Relaxed structures: Ir2AuZn3

In Ir2AuZn3, a fraction x of the Au atoms was replaced by Cu. Every composition used one cell of 12 atoms with 2 of these sites, and the atoms and the lattice relaxed.

Ir2AuZn3 (P2/m), relaxed in r2SCAN (our DFT code):
{"group": "P2/m", "cell": {"a": 4.215, "b": 3.156, "c": 6.689, "beta": 108.36}, "sites": [["Au", "1a", 0, 0, 0], ["Ir", "2m", 0.3383, 0, 0.6766], ["Zn", "1e", 0.5, 0.5, 0], ["Zn", "2n", 0.1752, 0.5, 0.3504]]}

Ir2AuZn3 (started in P2/m), relaxed in PBEsol (our DFT code) (doubtful: it relaxed to a cell whose proportions differ from the given one's by over 8%):
{"group": "Cmmm", "cell": {"a": 4.198, "b": 12.63, "c": 3.144}, "sites": [["Au", "2a", 0, 0, 0], ["Ir", "4i", 0, 0.3378, 0], ["Zn", "2c", 0, 0.5, 0.5], ["Zn", "4j", 0, 0.1743, 0.5]]}

Ir2AuZn3 (started in P2/m), relaxed in r2SCAN+D3(BJ) (our DFT code):
{"group": "Cmmm", "cell": {"a": 4.194, "b": 12.63, "c": 3.138}, "sites": [["Au", "2a", 0, 0, 0], ["Ir", "4i", 0, 0.338, 0], ["Zn", "2c", 0, 0.5, 0.5], ["Zn", "4j", 0, 0.1748, 0.5]]}

Ir2AuZn3 (started in P2/m), relaxed in HISS (our DFT code):
{"group": "Cmmm", "cell": {"a": 4.209, "b": 12.674, "c": 3.149}, "sites": [["Au", "2a", 0, 0, 0], ["Ir", "4i", 0, 0.3385, 0], ["Zn", "2c", 0, 0.5, 0.5], ["Zn", "4j", 0, 0.1758, 0.5]]}

Ir2AuZn3 (P2/m), relaxed in HSE06 (our DFT code):
{"group": "P2/m", "cell": {"a": 4.228, "b": 3.159, "c": 6.706, "beta": 108.36}, "sites": [["Au", "1a", 0, 0, 0], ["Ir", "2m", 0.3386, 0, 0.677], ["Zn", "1e", 0.5, 0.5, 0], ["Zn", "2n", 0.1756, 0.5, 0.3513]]}

Ir2AuZn3 (P2/m), relaxed in vdW-DF-C09 (SIESTA):
{"group": "P2/m", "cell": {"a": 4.235, "b": 3.131, "c": 6.696, "beta": 108.42}, "sites": [["Au", "1a", 0, 0, 0], ["Ir", "2m", 0.3382, 0, 0.675], ["Zn", "1e", 0.5, 0.5, 0], ["Zn", "2n", 0.1731, 0.5, 0.3481]]}

Ir4CuAuZn6 (C2/m), relaxed in r2SCAN+D3(BJ) (our DFT code):
{"group": "C2/m", "cell": {"a": 8.327, "b": 6.186, "c": 6.608, "beta": 108.34}, "sites": [["Au", "2b", 0, 0.5, 0], ["Cu", "2a", 0, 0, 0], ["Ir", "4i", 0.1682, 0, 0.6781], ["Ir", "4i", 0.1704, 0.5, 0.6775], ["Zn", "4e", 0.25, 0.25, 0], ["Zn", "8j", 0.086, 0.2462, 0.3435]]}

Ir4CuAuZn6 (C2/m), relaxed in HISS (our DFT code):
{"group": "C2/m", "cell": {"a": 8.365, "b": 6.208, "c": 6.651, "beta": 108.33}, "sites": [["Au", "2b", 0, 0.5, 0], ["Cu", "2a", 0, 0, 0], ["Ir", "4i", 0.1692, 0, 0.6787], ["Ir", "4i", 0.1699, 0.5, 0.6794], ["Zn", "4e", 0.25, 0.25, 0], ["Zn", "8j", 0.087, 0.2463, 0.3473]]}

Ir4CuAuZn6 (C2/m), relaxed in HSE06 (our DFT code):
{"group": "C2/m", "cell": {"a": 8.401, "b": 6.233, "c": 6.678, "beta": 108.35}, "sites": [["Au", "2b", 0, 0.5, 0], ["Cu", "2a", 0, 0, 0], ["Ir", "4i", 0.1691, 0, 0.6789], ["Ir", "4i", 0.1702, 0.5, 0.6795], ["Zn", "4e", 0.25, 0.25, 0], ["Zn", "8j", 0.0869, 0.2465, 0.347]]}

Ir4CuAuZn6 (C2/m), relaxed in vdW-DF-C09 (SIESTA):
{"group": "C2/m", "cell": {"a": 8.403, "b": 6.174, "c": 6.651, "beta": 108.32}, "sites": [["Au", "2b", 0, 0.5, 0], ["Cu", "2a", 0, 0, 0], ["Ir", "4i", 0.1681, 0, 0.6768], ["Ir", "4i", 0.169, 0.5, 0.6755], ["Zn", "4e", 0.25, 0.25, 0], ["Zn", "8j", 0.0859, 0.2447, 0.3417]]}

Ir2CuZn3 (P2/m), relaxed in r2SCAN (our DFT code):
{"group": "P2/m", "cell": {"a": 4.125, "b": 3.1, "c": 6.549, "beta": 108.31}, "sites": [["Cu", "1a", 0, 0, 0], ["Ir", "2m", 0.3397, 0, 0.6795], ["Zn", "1e", 0.5, 0.5, 0], ["Zn", "2n", 0.1682, 0.5, 0.3364]]}

Ir2CuZn3 (P2/m), relaxed in PBEsol (our DFT code) (doubtful: it relaxed to a cell whose proportions differ from the given one's by over 8%):
{"group": "P2/m", "cell": {"a": 4.114, "b": 3.089, "c": 6.517, "beta": 108.4}, "sites": [["Cu", "1a", 0, 0, 0], ["Ir", "2m", 0.3387, 0, 0.6776], ["Zn", "1e", 0.5, 0.5, 0], ["Zn", "2n", 0.1672, 0.5, 0.334]]}

Ir2CuZn3 (P2/m), relaxed in r2SCAN+D3(BJ) (our DFT code):
{"group": "P2/m", "cell": {"a": 4.1, "b": 3.085, "c": 6.51, "beta": 108.3}, "sites": [["Cu", "1a", 0, 0, 0], ["Ir", "2m", 0.3394, 0, 0.6791], ["Zn", "1e", 0.5, 0.5, 0], ["Zn", "2n", 0.1677, 0.5, 0.3353]]}

Ir2CuZn3 (P2/m), relaxed in vdW-DF-C09 (SIESTA):
{"group": "P2/m", "cell": {"a": 4.138, "b": 3.075, "c": 6.55, "beta": 108.39}, "sites": [["Cu", "1a", 0, 0, 0], ["Ir", "2m", 0.338, 0, 0.6769], ["Zn", "1e", 0.5, 0.5, 0], ["Zn", "2n", 0.1668, 0.5, 0.3328]]}
